Relaxed structures: MoN2

In MoN2, one Mo atom in 8 was replaced by V or Nb. All runs used one cell of 24 atoms, in which the atoms and the lattice relaxed.

V substituting for Mo in MoN2 (P63/mmc), 1 in 8, relaxed in PBEsol (VASP):
{"group": "P-6m2", "cell": {"a": 5.755, "c": 7.686}, "sites": [["Mo", "1e", "2/3", "1/3", 0], ["Mo", "3j", 0.1661, 0.3321, 0], ["Mo", "3k", 0.001, 0.5005, 0.5], ["N", "2h", "1/3", "2/3", 0.1611], ["N", "2h", "1/3", "2/3", 0.3381], ["N", "6n", 0.3263, 0.1632, 0.3411], ["N", "6n", 0.3313, 0.1657, 0.1637], ["V", "1b", 0, 0, 0.5]]}

Nb substituting for Mo in MoN2 (P63/mmc), 1 in 8, relaxed in PBEsol (VASP):
{"group": "P-6m2", "cell": {"a": 5.805, "c": 7.733}, "sites": [["Mo", "1e", "2/3", "1/3", 0], ["Mo", "3j", 0.1667, 0.3334, 0], ["Mo", "3k", 0.5004, 0.0009, 0.5], ["N", "2h", "1/3", "2/3", 0.1619], ["N", "2h", "1/3", "2/3", 0.3389], ["N", "6n", 0.3354, 0.1677, 0.1605], ["N", "6n", 0.3359, 0.168, 0.3371], ["Nb", "1b", 0, 0, 0.5]]}
